Relaxed structures from a DFT study of interstitial B in BeO (P63mc)

They can include metastable forms and reference structures, such as a clean host or a free molecule. Learned potentials proposed many of the starting structures, and made any amorphous part.

A periodic cell (BBe52O52, charge -2, atomic moments summing to 0.7 μB), relaxed in r2SCAN:
105
Lattice="6.7271 6.991 0 -2.6908 9.3213 0 4.0363 2.3303 8.741" pbc="T T T"
Be 0.031 1.581 0.007
Be -1.327 8.537 0.016
Be 4.053 8.504 0.002
Be 1.35 8.551 0.018
Be 2.717 10.833 0.022
Be 5.389 10.877 0.006
Be 3.993 13.206 0.003
Be 1.363 3.897 0.059
Be -0.086 6.229 0.054
Be -0.011 10.794 0.058
Be 2.487 6.292 0.173
Be 1.317 12.975 0.171
Be 3.979 5.396 1.474
O 5.42 6.229 1.613
O 1.358 3.892 1.702
O -0.048 6.217 1.704
O -1.342 8.532 1.667
O 4.043 8.531 1.66
O 1.355 8.551 1.67
O 6.741 8.555 1.661
O 0.005 10.826 1.709
O 2.717 10.845 1.68
O 5.382 10.879 1.66
O 4.015 13.195 1.663
O 2.586 6.28 1.777
O 1.358 13.069 1.774
Be 2.685 3.081 2.248
Be 5.379 7.733 2.182
Be 0.013 7.763 2.192
Be -1.345 10.08 2.197
Be 1.365 10.084 2.212
Be 4.058 10.077 2.204
Be 6.734 10.115 2.184
Be 5.358 12.436 2.216
Be 4.001 14.753 2.188
Be 1.32 5.443 2.258
Be 2.702 7.783 2.258
Be 2.711 12.404 2.26
O 0.065 7.751 3.802
O 5.394 7.769 3.816
O 8.092 7.768 3.819
O 1.387 10.092 3.846
O 6.735 10.152 3.796
O 4.046 14.752 3.821
O 2.693 3.109 3.867
O 1.353 5.437 3.886
O 2.728 7.789 3.887
O 4.067 10.096 3.855
O 2.726 12.418 3.889
O 5.387 12.444 3.862
O 4.053 5.438 3.974
Be 6.722 8.59 4.301
Be 0.038 10.882 4.346
Be 5.423 15.497 4.305
Be 1.36 3.892 4.391
Be 4.059 3.929 4.384
Be 2.751 6.2 4.387
Be 5.37 6.202 4.381
Be 1.382 8.539 4.395
Be 4.085 8.538 4.429
Be 2.726 10.876 4.404
Be 5.396 10.893 4.389
Be 4.05 13.234 4.43
Be 6.75 13.207 4.395
O 6.728 8.739 5.839
O 5.555 15.426 5.844
O 0.092 10.908 5.947
O 5.412 6.229 6.034
O 1.398 8.543 6.036
O 2.734 10.881 6.038
O 5.39 10.92 6.035
O 8.111 10.899 6.037
O 6.77 13.181 6.041
O 4.077 3.889 6.056
O 2.714 6.229 6.068
O 4.079 8.559 6.061
O 4.067 13.234 6.062
Be 8.134 7.789 6.377
Be 6.746 10.137 6.54
Be 6.777 14.741 6.543
Be 2.732 3.12 6.554
Be 4.087 5.46 6.554
Be 2.749 7.778 6.579
Be 1.385 10.098 6.555
Be 4.072 10.091 6.577
Be 8.113 12.433 6.576
Be 2.734 12.453 6.575
Be 5.387 12.459 6.576
Be 5.622 7.746 6.677
Be 4.136 14.957 6.673
O 7.112 7.211 7.336
O 4.059 5.459 8.234
O 2.649 7.769 8.234
O 4.045 10.111 8.239
O 6.698 10.12 8.216
O 9.481 10.167 8.195
O 2.696 12.398 8.234
O 5.396 12.409 8.239
O 8.09 12.404 8.23
O 6.727 14.688 8.22
O 8.163 17.081 8.194
B 8.006 7.72 8.324
O 6.69 5.277 8.355
O 5.227 7.815 8.352
Be 9.507 8.587 8.622
